Relaxed structures: VCoSi

Films of VCoSi with (100) faces were cut to different thicknesses. Each has the bulk's composition, and bare surfaces. The in-plane lattice was held at the bulk's, and all atoms relaxed.

VCoSi (Pnma), relaxed in PBE (GPAW):
{"group": "Pnma", "cell": {"a": 5.969, "b": 3.563, "c": 6.84}, "sites": [["Co", "4c", 0.1428, 0.25, 0.5609], ["Si", "4c", 0.2334, 0.75, 0.376], ["V", "4c", 0.0251, 0.25, 0.1779]]}

The (100) surface of VCoSi (Pnma), 6.0 Å film, relaxed in PBE (GPAW):
12
Lattice="3.5632 0 0 0 6.8401 0 0 0 18.7553" pbc="T T F"
Si 0.891 4.072 6.508
Co 2.672 2.935 7.258
V 2.672 5.489 7.647
V 0.891 1.477 8.08
Co 0.891 3.875 8.826
Si 0.891 6.092 9.251
Si 2.672 2.672 9.504
Co 2.672 0.455 9.929
V 2.672 4.897 10.675
V 0.891 2.069 11.108
Co 0.891 6.355 11.497
Si 2.672 0.652 12.248

The (100) surface of VCoSi (Pnma), 8.9 Å film, relaxed in PBE (GPAW):
18
Lattice="3.5632 0 0 0 6.8401 0 0 0 21.7346" pbc="T T F"
Si 0.891 4.219 6.499
Co 2.672 2.978 7.107
V 2.672 5.562 7.741
V 0.891 1.283 8.055
Co 0.891 3.832 8.763
Si 2.672 2.56 9.313
Si 0.891 6.015 9.432
Co 2.672 0.421 10.029
V 2.672 4.656 10.698
V 0.891 2.184 11.037
Co 0.891 6.419 11.706
Si 2.672 0.825 12.302
Si 0.891 4.28 12.421
Co 2.672 3.008 12.972
V 2.672 5.558 13.679
V 0.891 1.278 13.994
Co 0.891 3.862 14.628
Si 2.672 2.621 15.236

The (100) surface of VCoSi (Pnma), 11.9 Å film, relaxed in PBE (GPAW):
24
Lattice="3.5632 0 0 0 6.8401 0 0 0 24.7138" pbc="T T F"
Si 0.891 4.22 6.499
Co 2.672 2.98 7.106
V 2.672 5.568 7.735
V 0.891 1.286 8.057
Co 0.891 3.837 8.767
Si 2.672 2.57 9.312
Si 0.891 6.013 9.427
Co 2.672 0.424 10.001
V 2.672 4.662 10.718
V 0.891 2.207 11.034
Co 0.891 6.425 11.689
Si 2.672 0.849 12.255
Si 0.891 4.27 12.459
Co 2.672 3.005 13.024
V 2.672 5.627 13.68
V 0.891 1.242 13.996
Co 0.891 3.844 14.713
Si 2.672 2.593 15.287
Si 0.891 5.99 15.401
Co 2.672 0.417 15.947
V 2.672 4.706 16.657
V 0.891 2.148 16.979
Co 0.891 6.4 17.608
Si 2.672 0.8 18.215
